Relaxed structures: HfTaTi2Si4

Hydrostatic pressure was applied to HfTaTi2Si4. The atoms and the lattice relaxed at each pressure.

HfTaTi2Si4 (Pmmm), unstable to distortion according to a learned potential, relaxed in PBEsol (VASP):
{"group": "Pmmm", "cell": {"a": 3.62, "b": 4.435, "c": 7.577}, "sites": [["Hf", "1g", 0, 0.5, 0.5], ["Si", "2q", 0, 0, 0.2501], ["Si", "2t", 0.5, 0.5, 0.2402], ["Ta", "1b", 0.5, 0, 0], ["Ti", "1d", 0.5, 0, 0.5], ["Ti", "1e", 0, 0.5, 0]]}

HfTaTi2Si4 (Pmmm), unstable to distortion according to a learned potential, relaxed in LAK (VASP):
{"group": "Pmmm", "cell": {"a": 3.677, "b": 4.545, "c": 7.588}, "sites": [["Hf", "1g", 0, 0.5, 0.5], ["Si", "2q", 0, 0, 0.2502], ["Si", "2t", 0.5, 0.5, 0.2403], ["Ta", "1b", 0.5, 0, 0], ["Ti", "1d", 0.5, 0, 0.5], ["Ti", "1e", 0, 0.5, 0]]}

HfTaTi2Si4 (Pmmm), at 3 GPa, relaxed in PBEsol (VASP):
{"group": "Pmmm", "cell": {"a": 3.599, "b": 4.383, "c": 7.558}, "sites": [["Hf", "1g", 0, 0.5, 0.5], ["Si", "2q", 0, 0, 0.2501], ["Si", "2t", 0.5, 0.5, 0.2405], ["Ta", "1b", 0.5, 0, 0], ["Ti", "1d", 0.5, 0, 0.5], ["Ti", "1e", 0, 0.5, 0]]}

HfTaTi2Si4 (Pmmm), at 6 GPa, relaxed in PBEsol (VASP):
{"group": "Pmmm", "cell": {"a": 3.58, "b": 4.333, "c": 7.543}, "sites": [["Hf", "1g", 0, 0.5, 0.5], ["Si", "2q", 0, 0, 0.2502], ["Si", "2t", 0.5, 0.5, 0.2408], ["Ta", "1b", 0.5, 0, 0], ["Ti", "1d", 0.5, 0, 0.5], ["Ti", "1e", 0, 0.5, 0]]}

HfTaTi2Si4 (Pmmm), at 12 GPa, relaxed in PBEsol (VASP):
{"group": "Pmmm", "cell": {"a": 3.543, "b": 4.247, "c": 7.517}, "sites": [["Hf", "1g", 0, 0.5, 0.5], ["Si", "2q", 0, 0, 0.2503], ["Si", "2t", 0.5, 0.5, 0.2415], ["Ta", "1b", 0.5, 0, 0], ["Ti", "1d", 0.5, 0, 0.5], ["Ti", "1e", 0, 0.5, 0]]}

HfTaTi2Si4 (Pmmm), at 12 GPa, relaxed in LAK (VASP):
{"group": "Pmmm", "cell": {"a": 3.596, "b": 4.368, "c": 7.505}, "sites": [["Hf", "1g", 0, 0.5, 0.5], ["Si", "2q", 0, 0, 0.2503], ["Si", "2t", 0.5, 0.5, 0.2411], ["Ta", "1b", 0.5, 0, 0], ["Ti", "1d", 0.5, 0, 0.5], ["Ti", "1e", 0, 0.5, 0]]}
